Relaxed structures: Ru4NiCu3Al8

In Ru4NiCu3Al8, every Ni atom was replaced by Co, Ir or Pt. Each began in the structure of Ru4NiCu3Al8, and the atoms and the lattice relaxed within its symmetry.

Ru4NiCu3Al8 (Amm2), relaxed in optPBE-vdW (VASP):
{"group": "Amm2", "cell": {"a": 3.034, "b": 5.903, "c": 23.997}, "sites": [["Al", "4d", 0, 0.2397, 0.8719], ["Al", "4d", 0, 0.2437, 0.1283], ["Al", "4d", 0, 0.2498, 0.7502], ["Al", "4d", 0, 0.25, 0.9999], ["Cu", "2b", 0.5, 0, 0.0626], ["Cu", "2b", 0.5, 0, 0.4344], ["Cu", "2b", 0.5, 0, 0.565], ["Ni", "2b", 0.5, 0, 0.1887], ["Ru", "2b", 0.5, 0, 0.3131], ["Ru", "2b", 0.5, 0, 0.685], ["Ru", "2b", 0.5, 0, 0.8108], ["Ru", "2b", 0.5, 0, 0.9399]]}

Ru4CoCu3Al8 (Amm2), relaxed in PBEsol (VASP):
{"group": "Amm2", "cell": {"a": 2.994, "b": 5.86, "c": 23.484}, "sites": [["Al", "4d", 0, 0.2393, 0.8722], ["Al", "4d", 0, 0.2432, 0.1288], ["Al", "4d", 0, 0.2453, 0.2485], ["Al", "4d", 0, 0.249, 0.5008], ["Co", "2b", 0.5, 0, 0.1859], ["Cu", "2b", 0.5, 0, 0.0639], ["Cu", "2b", 0.5, 0, 0.4348], ["Cu", "2b", 0.5, 0, 0.5653], ["Ru", "2b", 0.5, 0, 0.3133], ["Ru", "2b", 0.5, 0, 0.685], ["Ru", "2b", 0.5, 0, 0.8103], ["Ru", "2b", 0.5, 0, 0.9409]]}

Ru4CoCu3Al8 (Amm2), relaxed in optPBE-vdW (VASP):
{"group": "Amm2", "cell": {"a": 3.032, "b": 5.933, "c": 23.78}, "sites": [["Al", "4d", 0, 0.2383, 0.8717], ["Al", "4d", 0, 0.2431, 0.1294], ["Al", "4d", 0, 0.2455, 0.2488], ["Al", "4d", 0, 0.2496, 0.5005], ["Co", "2b", 0.5, 0, 0.1862], ["Cu", "2b", 0.5, 0, 0.0642], ["Cu", "2b", 0.5, 0, 0.4344], ["Cu", "2b", 0.5, 0, 0.5651], ["Ru", "2b", 0.5, 0, 0.3133], ["Ru", "2b", 0.5, 0, 0.6851], ["Ru", "2b", 0.5, 0, 0.8102], ["Ru", "2b", 0.5, 0, 0.9407]]}

Ru4IrCu3Al8 (Amm2), relaxed in PBEsol (VASP):
{"group": "Amm2", "cell": {"a": 3.013, "b": 5.944, "c": 23.442}, "sites": [["Al", "4d", 0, 0.2405, 0.873], ["Al", "4d", 0, 0.2438, 0.6261], ["Al", "4d", 0, 0.2478, 0.7507], ["Al", "4d", 0, 0.2483, 0.0004], ["Cu", "2b", 0.5, 0, 0.0634], ["Cu", "2b", 0.5, 0, 0.4357], ["Cu", "2b", 0.5, 0, 0.5623], ["Ir", "2b", 0.5, 0, 0.1849], ["Ru", "2b", 0.5, 0, 0.3146], ["Ru", "2b", 0.5, 0, 0.6852], ["Ru", "2b", 0.5, 0, 0.8122], ["Ru", "2b", 0.5, 0, 0.9412]]}

Ru4IrCu3Al8 (Amm2), relaxed in optPBE-vdW (VASP):
{"group": "Amm2", "cell": {"a": 3.051, "b": 6.021, "c": 23.718}, "sites": [["Al", "4d", 0, 0.2392, 0.8724], ["Al", "4d", 0, 0.2435, 0.6266], ["Al", "4d", 0, 0.2474, 0.0002], ["Al", "4d", 0, 0.2482, 0.751], ["Cu", "2b", 0.5, 0, 0.0636], ["Cu", "2b", 0.5, 0, 0.4354], ["Cu", "2b", 0.5, 0, 0.5621], ["Ir", "2b", 0.5, 0, 0.185], ["Ru", "2b", 0.5, 0, 0.3149], ["Ru", "2b", 0.5, 0, 0.6852], ["Ru", "2b", 0.5, 0, 0.8119], ["Ru", "2b", 0.5, 0, 0.9412]]}

Ru4PtCu3Al8 (Amm2), relaxed in PBEsol (VASP):
{"group": "Amm2", "cell": {"a": 3.031, "b": 5.903, "c": 23.606}, "sites": [["Al", "4d", 0, 0.2419, 0.7526], ["Al", "4d", 0, 0.2423, 0.6247], ["Al", "4d", 0, 0.2428, 0.8732], ["Al", "4d", 0, 0.2469, 0.9999], ["Cu", "2b", 0.5, 0, 0.0626], ["Cu", "2b", 0.5, 0, 0.4358], ["Cu", "2b", 0.5, 0, 0.5619], ["Pt", "2b", 0.5, 0, 0.1865], ["Ru", "2b", 0.5, 0, 0.3139], ["Ru", "2b", 0.5, 0, 0.6852], ["Ru", "2b", 0.5, 0, 0.8131], ["Ru", "2b", 0.5, 0, 0.9403]]}

Ru4PtCu3Al8 (Amm2), relaxed in optPBE-vdW (VASP):
{"group": "Amm2", "cell": {"a": 3.07, "b": 5.979, "c": 23.899}, "sites": [["Al", "4d", 0, 0.2415, 0.8727], ["Al", "4d", 0, 0.2419, 0.6251], ["Al", "4d", 0, 0.242, 0.7529], ["Al", "4d", 0, 0.2459, 0.9998], ["Cu", "2b", 0.5, 0, 0.0628], ["Cu", "2b", 0.5, 0, 0.4356], ["Cu", "2b", 0.5, 0, 0.5616], ["Pt", "2b", 0.5, 0, 0.1866], ["Ru", "2b", 0.5, 0, 0.3143], ["Ru", "2b", 0.5, 0, 0.6852], ["Ru", "2b", 0.5, 0, 0.8129], ["Ru", "2b", 0.5, 0, 0.9402]]}
